Relaxed structures: MgSiO3

In MgSiO3, one Si atom in 6 (site 1 of 2) was replaced by B, Al or Ge. All runs used one cell of 30 atoms, in which the atoms and the lattice relaxed.

B substituting for Si (site 1 of 2) in MgSiO3 (Imm2), 1 in 6, spin-polarized, relaxed in PBE (Quantum ESPRESSO):
{"group": "Imm2", "cell": {"a": 8.527, "b": 10.337, "c": 5.962}, "sites": [["B", "2a", 0, 0, 0.7615], ["Mg", "4d", 0, 0.267, 0.9591], ["Mg", "8e", 0.1618, 0.2168, 0.4593], ["O", "2b", 0, 0.5, 0.3657], ["O", "2b", 0, 0.5, 0.9699], ["O", "4c", 0.1606, 0, 0.8857], ["O", "4c", 0.1912, 0, 0.458], ["O", "4d", 0, 0.1153, 0.1914], ["O", "4d", 0, 0.1384, 0.6811], ["O", "8e", 0.158, 0.3822, 0.6664], ["O", "8e", 0.1676, 0.3322, 0.1743], ["Si", "2b", 0, 0.5, 0.661], ["Si", "4c", 0.1668, 0.5, 0.1704], ["Si", "4c", 0.1712, 0, 0.175]]}

Al substituting for Si (site 1 of 2) in MgSiO3 (Imm2), 1 in 6, spin-polarized, relaxed in PBE (Quantum ESPRESSO):
{"group": "Imm2", "cell": {"a": 8.503, "b": 10.772, "c": 5.893}, "sites": [["Al", "2a", 0, 0, 0.6814], ["Mg", "4d", 0, 0.2702, 0.9599], ["Mg", "8e", 0.1662, 0.2324, 0.4641], ["O", "2b", 0, 0.5, 0.3742], ["O", "2b", 0, 0.5, 0.9775], ["O", "4c", 0.1738, 0, 0.4725], ["O", "4c", 0.1752, 0, 0.8803], ["O", "4d", 0, 0.1109, 0.1775], ["O", "4d", 0, 0.173, 0.6716], ["O", "8e", 0.1645, 0.3884, 0.6792], ["O", "8e", 0.1661, 0.335, 0.1724], ["Si", "2b", 0, 0.5, 0.6724], ["Si", "4c", 0.1671, 0.5, 0.1801], ["Si", "4c", 0.1695, 0, 0.1739]]}

Ge substituting for Si (site 1 of 2) in MgSiO3 (Imm2), 1 in 6, relaxed in PBE (Quantum ESPRESSO):
{"group": "Imm2", "cell": {"a": 8.557, "b": 10.721, "c": 5.917}, "sites": [["Ge", "2b", 0, 0.5, 0.3178], ["Mg", "4d", 0, 0.2284, 0.0349], ["Mg", "8e", 0.168, 0.2664, 0.5364], ["O", "2a", 0, 0, 0.0232], ["O", "2a", 0, 0, 0.6256], ["O", "4c", 0.1743, 0.5, 0.5282], ["O", "4c", 0.1759, 0.5, 0.1199], ["O", "4d", 0, 0.3274, 0.329], ["O", "4d", 0, 0.3889, 0.8227], ["O", "8e", 0.1647, 0.1119, 0.3207], ["O", "8e", 0.1665, 0.1647, 0.8286], ["Si", "2a", 0, 0, 0.3281], ["Si", "4c", 0.1641, 0, 0.8202], ["Si", "4c", 0.169, 0.5, 0.8264]]}
